Relaxed structures: YNbB4

One point defect at a time was put into YNbB4: Nb vacancy; Y-on-Nb antisite. The perfect cell has 24 atoms. Its lattice was held, and the atoms relaxed.

A neutral Nb vacancy in YNbB4 (Pmmm), 24-atom cell, relaxed in PBEsol (VASP):
{"group": "Fmmm", "cell": {"a": 7.052, "b": 11.04, "c": 12.604}, "sites": [["B", "16k", 0.25, 0.1577, 0.25], ["B", "16o", 0.2401, 0.1612, 0.5], ["B", "32p", 0.2436, 0.0789, 0.3752], ["Nb", "4b", 0, 0, 0.5], ["Nb", "8i", 0, 0, 0.2513], ["Y", "16m", 0, 0.2463, 0.1249]]}

A neutral Y-on-Nb antisite in YNbB4 (Pmmm), 24-atom cell, relaxed in PBEsol (VASP):
{"group": "Fmmm", "cell": {"a": 7.052, "b": 11.04, "c": 12.604}, "sites": [["B", "16k", 0.25, 0.1594, 0.25], ["B", "16o", 0.2448, 0.1631, 0.5], ["B", "32p", 0.2447, 0.08, 0.3735], ["Nb", "4b", 0, 0, 0.5], ["Nb", "8i", 0, 0, 0.2513], ["Y", "4a", 0, 0, 0], ["Y", "16m", 0, 0.2497, 0.126]]}
